HfZr2SSe5 (P3m1)

This crystal was derived from HfSn2SSe5 (P3m1; itself made from SnSe2 by substitution) by replacing Sn by Zr.

r2SCAN+D3(BJ): meta-GGA DFT (our DFT code), gave the structure
HSE06+D3(BJ): hybrid DFT (our DFT code), at the r2SCAN+D3(BJ) geometry
rVV10: plane-wave DFT (our DFT code), relaxed for itself
PBEsol+SOC: plane-wave DFT (VASP), at the r2SCAN+D3(BJ) geometry

Computing times, on virtual CPUs of a shared AMD EPYC server
Method | k-points | One run
r2SCAN+D3(BJ) (our DFT code) | 10×10×2 | 90 s on 1 CPU
r2SCAN+D3(BJ) (GPAW) | 10×10×2 | not given
rVV10 (our DFT code) | 10×10×2 | 67 s on 1 CPU
PBEsol+SOC (VASP) | 10×10×2 | not given
r2SCAN (our DFT code) | 10×10×2 | 49 s on 1 CPU
mBEEF (VASP) | 10×10×2 | not given
DD-PBE0 (VASP) | 5×5×1 | not given
HSE06+D3(BJ) (our DFT code) | 10×10×2 | 69 s on 8 CPUs
One run is the wall time to compute the 9-atom cell from scratch, at fixed geometry with those k-points, plus any analysis of its bands, orbitals and charges, which differs between methods. One run of DD-PBE0 (VASP) leaves out the run for its permittivity.

The formation energy's elemental references include the S8 molecule.

The crystal is trigonal, P3m1 (No. 156), with a = 3.752 Å, c = 18.394 Å. Its sites are S 1b (1/3, 2/3, 0.0797); Se 1c (2/3, 1/3, 0.2446), 1c (2/3, 1/3, 0.5814), 1b (1/3, 2/3, 0.4166), 1c (2/3, 1/3, 0.9202), 1b (1/3, 2/3, 0.7534); Zr 1a (0, 0, 0.3306), 1a (0, 0, 0.6675); Hf 1a (0, 0, 0.0060). Hf has 3 S at 2.55 and 3 Se at 2.68 Å; Zr has 6 Se at 2.68 Å.

Property | r2SCAN+D3(BJ) | HSE06+D3(BJ) | rVV10 | PBEsol+SOC
Band gap (eV) | 0.63 | 0.96 | 0.32 | 0.10
Formation energy (eV/atom) | −1.622 | n/a | −1.369 | n/a
Volume per atom (Å³) | 24.92 | n/a | 25.42 | n/a
Harmonic-mean electron mass (m_e) | 0.516 | 0.503 | 0.479 | n/a
Harmonic-mean hole mass (m_e) | 0.29 | 0.28 | 0.26 | n/a

In r2SCAN+D3(BJ) the gap is indirect; the valence edge is mainly Se p; the conduction edge is mainly Zr d.